Relaxed structures: Ti2W

In Ti2W, every Ti atom was replaced by V, Mn or Zr. Each began in the structure of Ti2W, and the atoms and the lattice relaxed within its symmetry.

Ti2W (C2/m), relaxed in PBEsol (our DFT code):
{"group": "C2/m", "cell": {"a": 10.049, "b": 3.144, "c": 6.527, "beta": 110.06}, "sites": [["Ti", "4i", 0.0036, 0, 0.2301], ["Ti", "4i", 0.1706, 0.5, 0.5949], ["W", "4i", 0.1723, 0.5, 0.0785]]}

Ti2W (C2/m), relaxed in vdW-DF3-opt2 (Quantum ESPRESSO):
{"group": "C2/m", "cell": {"a": 10.09, "b": 3.157, "c": 6.545, "beta": 110.2}, "sites": [["Ti", "4i", 0.0037, 0, 0.2303], ["Ti", "4i", 0.1702, 0.5, 0.5943], ["W", "4i", 0.1723, 0.5, 0.079]]}

Ti2W (C2/m), relaxed in r2SCAN (our DFT code):
{"group": "C2/m", "cell": {"a": 10.134, "b": 3.171, "c": 6.599, "beta": 109.99}, "sites": [["Ti", "4i", 0.0045, 0, 0.2289], ["Ti", "4i", 0.1713, 0.5, 0.5966], ["W", "4i", 0.1729, 0.5, 0.0771]]}

Ti2W (C2/m), relaxed in HSE06 (our DFT code):
{"group": "C2/m", "cell": {"a": 10.149, "b": 3.17, "c": 6.6, "beta": 109.87}, "sites": [["Ti", "4i", 0.0059, 0, 0.2317], ["Ti", "4i", 0.1811, 0.5, 0.6028], ["W", "4i", 0.1702, 0.5, 0.0738]]}

V2W (C2/m), relaxed in vdW-DF3-opt2 (Quantum ESPRESSO):
{"group": "C2/m", "cell": {"a": 9.647, "b": 3.045, "c": 6.06, "beta": 109.36}, "sites": [["V", "4i", 0.002, 0, 0.2566], ["V", "4i", 0.164, 0.5, 0.5792], ["W", "4i", 0.1664, 0.5, 0.0876]]}

V2W (C2/m), relaxed in r2SCAN (our DFT code):
{"group": "C2/m", "cell": {"a": 9.669, "b": 3.053, "c": 6.079, "beta": 109.27}, "sites": [["V", "4i", 0.0025, 0, 0.2558], ["V", "4i", 0.1642, 0.5, 0.5797], ["W", "4i", 0.1668, 0.5, 0.0873]]}

V2W (C2/m), relaxed in HSE06 (our DFT code):
{"group": "C2/m", "cell": {"a": 9.777, "b": 3.059, "c": 6.027, "beta": 111.6}, "sites": [["V", "4i", 0.0037, 0, 0.2566], ["V", "4i", 0.1628, 0.5, 0.5794], ["W", "4i", 0.1671, 0.5, 0.0879]]}

Mn2W (C2/m), spin-polarized, relaxed in r2SCAN (our DFT code) (doubtful):
{"group": "C2/m", "cell": {"a": 9.663, "b": 3.003, "c": 5.793, "beta": 107.23}, "sites": [["Mn", "4i", 0.0055, 0, 0.7604], ["Mn", "4i", 0.1549, 0.5, 0.5701], ["W", "4i", 0.1612, 0.5, 0.0874]]}

Mn2W (C2/m), spin-polarized, relaxed in HSE06 (our DFT code) (doubtful):
{"group": "C2/m", "cell": {"a": 10.287, "b": 3.126, "c": 6.319, "beta": 107.77}, "sites": [["Mn", "4i", 0.0052, 0, 0.7821], ["Mn", "4i", 0.1619, 0.5, 0.5771], ["W", "4i", 0.1768, 0.5, 0.0971]]}

Zr2W (C2/m), relaxed in PBEsol (our DFT code):
{"group": "C2/m", "cell": {"a": 10.685, "b": 3.284, "c": 7.167, "beta": 110.09}, "sites": [["W", "4i", 0.1783, 0.5, 0.0675], ["Zr", "4i", 0.005, 0, 0.2255], ["Zr", "4i", 0.1721, 0.5, 0.606]]}

Zr2W (C2/m), relaxed in r2SCAN (our DFT code):
{"group": "C2/m", "cell": {"a": 10.804, "b": 3.32, "c": 7.278, "beta": 110.13}, "sites": [["W", "4i", 0.1793, 0.5, 0.0657], ["Zr", "4i", 0.0053, 0, 0.2241], ["Zr", "4i", 0.1724, 0.5, 0.6081]]}

Zr2W (C2/m), relaxed in HSE06 (our DFT code):
{"group": "C2/m", "cell": {"a": 10.792, "b": 3.306, "c": 7.314, "beta": 110.19}, "sites": [["W", "4i", 0.1796, 0.5, 0.0644], ["Zr", "4i", 0.0053, 0, 0.2234], ["Zr", "4i", 0.1731, 0.5, 0.6101]]}

Zr2W (C2/m), held on the lattice of Ti2W, relaxed in PBEsol (our DFT code):
{"group": "C2/m", "cell": {"a": 10.048, "b": 3.144, "c": 6.527, "beta": 110.06}, "sites": [["W", "4i", 0.1742, 0.5, 0.0751], ["Zr", "4i", 0.0051, 0, 0.2366], ["Zr", "4i", 0.1673, 0.5, 0.5916]]}

Zr2W (C2/m), held on the lattice of Ti2W, relaxed in r2SCAN (our DFT code):
{"group": "C2/m", "cell": {"a": 10.134, "b": 3.17, "c": 6.599, "beta": 109.98}, "sites": [["W", "4i", 0.1758, 0.5, 0.0745], ["Zr", "4i", 0.0057, 0, 0.2343], ["Zr", "4i", 0.1672, 0.5, 0.5928]]}

Zr2W (C2/m), held on the lattice of Ti2W, relaxed in HSE06 (our DFT code):
{"group": "C2/m", "cell": {"a": 10.169, "b": 3.174, "c": 6.569, "beta": 109.69}, "sites": [["W", "4i", 0.1771, 0.5, 0.0749], ["Zr", "4i", 0.0056, 0, 0.2321], ["Zr", "4i", 0.1679, 0.5, 0.5936]]}
